Relaxed structures: In3GaAl2Sb6

Biaxial strain was applied to In3GaAl2Sb6 in the (11-20) plane. Positive strain is tensile. Indices refer to the conventional cell of the ordered crystal (P3m1). The atoms and the rest of the lattice relaxed, so that the only stress is the imposed one.

In3GaAl2Sb6 (P3m1), relaxed in PBEsol (GPAW):
{"group": "P3m1", "cell": {"a": 4.469, "c": 21.894}, "sites": [["Al", "1b", "1/3", "2/3", 0.1718], ["Al", "1c", "2/3", "1/3", 0.3315], ["Ga", "1b", "1/3", "2/3", 0.6648], ["In", "1a", 0, 0, 0.0041], ["In", "1a", 0, 0, 0.4974], ["In", "1c", "2/3", "1/3", 0.8296], ["Sb", "1a", 0, 0, 0.369], ["Sb", "1a", 0, 0, 0.8764], ["Sb", "1b", "1/3", "2/3", 0.0506], ["Sb", "1b", "1/3", "2/3", 0.5439], ["Sb", "1c", "2/3", "1/3", 0.2095], ["Sb", "1c", "2/3", "1/3", 0.7014]]}

In3GaAl2Sb6 (P3m1), -0.5% biaxial strain in the (11-20) plane, relaxed in PBEsol (GPAW):
{"group": "Cm", "cell": {"a": 7.701, "b": 4.487, "c": 21.783, "beta": 90.0}, "sites": [["Al", "2a", 0.1665, 0.5, 0.3317], ["Al", "2a", 0.3327, 0, 0.172], ["Ga", "2a", 0.3329, 0, 0.665], ["In", "2a", 0.1661, 0.5, 0.8297], ["In", "2a", 0.4989, 0.5, 0.0042], ["In", "2a", 0.4995, 0.5, 0.4975], ["Sb", "2a", 0.0007, 0, 0.3688], ["Sb", "2a", 0.001, 0, 0.8762], ["Sb", "2a", 0.1669, 0.5, 0.2094], ["Sb", "2a", 0.1672, 0.5, 0.7013], ["Sb", "2a", 0.3336, 0, 0.0505], ["Sb", "2a", 0.3343, 0, 0.5438]]}

In3GaAl2Sb6 (P3m1), -1% biaxial strain in the (11-20) plane, relaxed in PBEsol (GPAW):
{"group": "Cm", "cell": {"a": 7.663, "b": 4.503, "c": 21.674, "beta": 90.0}, "sites": [["Al", "2a", 0.1663, 0.5, 0.3318], ["Al", "2a", 0.3321, 0, 0.1722], ["Ga", "2a", 0.3326, 0, 0.6651], ["In", "2a", 0.1658, 0.5, 0.8298], ["In", "2a", 0.4979, 0.5, 0.0043], ["In", "2a", 0.4988, 0.5, 0.4976], ["Sb", "2a", 0.0014, 0, 0.3686], ["Sb", "2a", 0.0017, 0, 0.8761], ["Sb", "2a", 0.1672, 0.5, 0.2093], ["Sb", "2a", 0.1677, 0.5, 0.7011], ["Sb", "2a", 0.3337, 0, 0.0504], ["Sb", "2a", 0.3347, 0, 0.5437]]}

In3GaAl2Sb6 (P3m1), -1.5% biaxial strain in the (11-20) plane, relaxed in PBEsol (GPAW):
{"group": "Cm", "cell": {"a": 7.624, "b": 4.52, "c": 21.564, "beta": 90.0}, "sites": [["Al", "2a", 0.1663, 0.5, 0.332], ["Al", "2a", 0.3315, 0, 0.1724], ["Ga", "2a", 0.3324, 0, 0.6653], ["In", "2a", 0.1654, 0.5, 0.8299], ["In", "2a", 0.4968, 0.5, 0.0044], ["In", "2a", 0.4981, 0.5, 0.4977], ["Sb", "2a", 0.0023, 0, 0.3685], ["Sb", "2a", 0.0025, 0, 0.876], ["Sb", "2a", 0.1676, 0.5, 0.2092], ["Sb", "2a", 0.1683, 0.5, 0.7009], ["Sb", "2a", 0.3338, 0, 0.0503], ["Sb", "2a", 0.3351, 0, 0.5436]]}

In3GaAl2Sb6 (P3m1), -1.5% biaxial strain in the (11-20) plane, other dimensions held, relaxed in PBEsol (GPAW):
{"group": "Cm", "cell": {"a": 7.624, "b": 4.469, "c": 21.564, "beta": 90.0}, "sites": [["Al", "2a", 0.1663, 0.5, 0.3319], ["Al", "2a", 0.3321, 0, 0.1723], ["Ga", "2a", 0.3325, 0, 0.6651], ["In", "2a", 0.1662, 0.5, 0.8296], ["In", "2a", 0.498, 0.5, 0.0042], ["In", "2a", 0.4992, 0.5, 0.4975], ["Sb", "2a", 0.0012, 0, 0.3686], ["Sb", "2a", 0.0018, 0, 0.8761], ["Sb", "2a", 0.167, 0.5, 0.2093], ["Sb", "2a", 0.1673, 0.5, 0.701], ["Sb", "2a", 0.3335, 0, 0.0506], ["Sb", "2a", 0.3347, 0, 0.5437]]}
